Ge2Bi4Se3Te5 (R3m)

Ge2Bi4Se3Te5 was built from Ge2Sb4Se3Te5 (R3m; itself made from GeSb2Te4 by substitution) by replacing Sb by Bi.

Method
The geometry is from rev-vdW-DF2 (VASP, 500 eV cutoff) under symmetry constraints. Values from r2SCAN+rVV10 (VASP) follow a separate relaxation.

Computing times, on virtual CPUs of a shared server
Method | k-points | One run
rev-vdW-DF2 (VASP) | 8×8×8 | 12 min on 16 CPUs
r2SCAN+rVV10 (VASP) | 8×8×8 | 43 min on 16 CPUs
One run is the wall time to compute the 14-atom cell from scratch, at fixed geometry with those k-points, plus any analysis of its bands, orbitals and charges, which differs between methods.

The density of states is a broadened average over interpolated bands, and can be 20% or more from the value at the Fermi level itself.

Structure
The crystal is trigonal (R3m). Its primitive cell in POSCAR format:
Ge2Bi4Se3Te5
1.0
2.1197 3.6715 0
-2.1197 3.6715 0
0 -2.4476 26.4565
Ge Se Bi Te
2 3 4 5
Direct
0.0023 0.0023 0.007
0.4993 0.4993 0.4978
0.3517 0.3517 0.0552
0.7104 0.7104 0.1311
0.6488 0.6488 0.9465
0.063 0.063 0.189
0.4273 0.4273 0.282
0.572 0.572 0.7161
0.9362 0.9362 0.8086
0.2154 0.2154 0.6461
0.2932 0.2932 0.8795
0.1437 0.1437 0.4311
0.7844 0.7844 0.3532
0.8523 0.8523 0.5568

Properties
Property | rev-vdW-DF2 | r2SCAN+rVV10
Formation energy (eV/atom) | −0.046 | n/a
Volume per atom (Å³) | 29.41 | 29.19
Density of states within 0.4 eV of E_F (states/eV per atom) | 0.38 | 0.32

It has no band gap in rev-vdW-DF2, and the states at the Fermi level are mainly Te p, Se p and Bi p.